Relaxed structures: ZnO

Biaxial strain was applied to ZnO in the (0001) plane. Positive strain is tensile. The atoms and the rest of the lattice relaxed, so that the only stress is the imposed one.

ZnO (P63mc), +0.75% biaxial strain in the (0001) plane, relaxed in PBEsol (Quantum ESPRESSO):
{"group": "P6_3mc", "cell": {"a": 3.256, "c": 5.175}, "sites": [["O", "2b", "1/3", "2/3", 0.3817], ["Zn", "2b", "1/3", "2/3", 0.9986]]}

ZnO (P63mc), +0.75% biaxial strain in the (0001) plane, relaxed in r2SCAN (GPAW):
{"group": "P6_3mc", "cell": {"a": 3.255, "c": 5.169}, "sites": [["O", "2b", "1/3", "2/3", 0.3818], ["Zn", "2b", "1/3", "2/3", 0.9985]]}

ZnO (P63mc), +0.75% biaxial strain in the (0001) plane, relaxed in LDA (SIESTA):
{"group": "P6_3mc", "cell": {"a": 3.222, "c": 5.08}, "sites": [["O", "2b", "1/3", "2/3", 0.3828], ["Zn", "2b", "1/3", "2/3", 0.9975]]}

ZnO (P63mc), +1.5% biaxial strain in the (0001) plane, relaxed in PBEsol (Quantum ESPRESSO):
{"group": "P6_3mc", "cell": {"a": 3.28, "c": 5.133}, "sites": [["O", "2b", "1/3", "2/3", 0.3837], ["Zn", "2b", "1/3", "2/3", 0.9966]]}

ZnO (P63mc), +1.5% biaxial strain in the (0001) plane, relaxed in r2SCAN (GPAW):
{"group": "P6_3mc", "cell": {"a": 3.28, "c": 5.129}, "sites": [["O", "2b", "1/3", "2/3", 0.3838], ["Zn", "2b", "1/3", "2/3", 0.9965]]}

ZnO (P63mc), +1.5% biaxial strain in the (0001) plane, relaxed in LDA (SIESTA):
{"group": "P6_3mc", "cell": {"a": 3.246, "c": 5.033}, "sites": [["O", "2b", "1/3", "2/3", 0.3851], ["Zn", "2b", "1/3", "2/3", 0.9952]]}

ZnO (P63mc), +2.25% biaxial strain in the (0001) plane, relaxed in PBEsol (Quantum ESPRESSO):
{"group": "P6_3mc", "cell": {"a": 3.304, "c": 5.089}, "sites": [["O", "2b", "1/3", "2/3", 0.3859], ["Zn", "2b", "1/3", "2/3", 0.9944]]}

ZnO (P63mc), +2.25% biaxial strain in the (0001) plane, relaxed in PBE (VASP):
{"group": "P6_3mc", "cell": {"a": 3.361, "c": 5.192}, "sites": [["O", "2b", "1/3", "2/3", 0.385], ["Zn", "2b", "1/3", "2/3", 0.9953]]}

ZnO (P63mc), +2.25% biaxial strain in the (0001) plane, relaxed in r2SCAN (GPAW):
{"group": "P6_3mc", "cell": {"a": 3.304, "c": 5.087}, "sites": [["O", "2b", "1/3", "2/3", 0.3858], ["Zn", "2b", "1/3", "2/3", 0.9945]]}

ZnO (P63mc), +2.25% biaxial strain in the (0001) plane, relaxed in LDA (SIESTA):
{"group": "P6_3mc", "cell": {"a": 3.27, "c": 4.982}, "sites": [["O", "2b", "1/3", "2/3", 0.3876], ["Zn", "2b", "1/3", "2/3", 0.9927]]}

ZnO (P63mc), +2.25% biaxial strain in the (0001) plane, other dimensions held, relaxed in PBEsol (Quantum ESPRESSO):
{"group": "P6_3mc", "cell": {"a": 3.304, "c": 5.216}, "sites": [["O", "2b", "1/3", "2/3", 0.3823], ["Zn", "2b", "1/3", "2/3", 0.998]]}

ZnO (P63mc), +2.25% biaxial strain in the (0001) plane, other dimensions held, relaxed in PBE (VASP):
{"group": "P6_3mc", "cell": {"a": 3.361, "c": 5.306}, "sites": [["O", "2b", "1/3", "2/3", 0.3822], ["Zn", "2b", "1/3", "2/3", 0.9981]]}

ZnO (P63mc), +2.25% biaxial strain in the (0001) plane, other dimensions held, relaxed in r2SCAN (GPAW):
{"group": "P6_3mc", "cell": {"a": 3.304, "c": 5.209}, "sites": [["O", "2b", "1/3", "2/3", 0.3825], ["Zn", "2b", "1/3", "2/3", 0.9978]]}

ZnO (P63mc), +2.25% biaxial strain in the (0001) plane, other dimensions held, relaxed in LDA (SIESTA):
{"group": "P6_3mc", "cell": {"a": 3.27, "c": 5.126}, "sites": [["O", "2b", "1/3", "2/3", 0.3832], ["Zn", "2b", "1/3", "2/3", 0.9971]]}
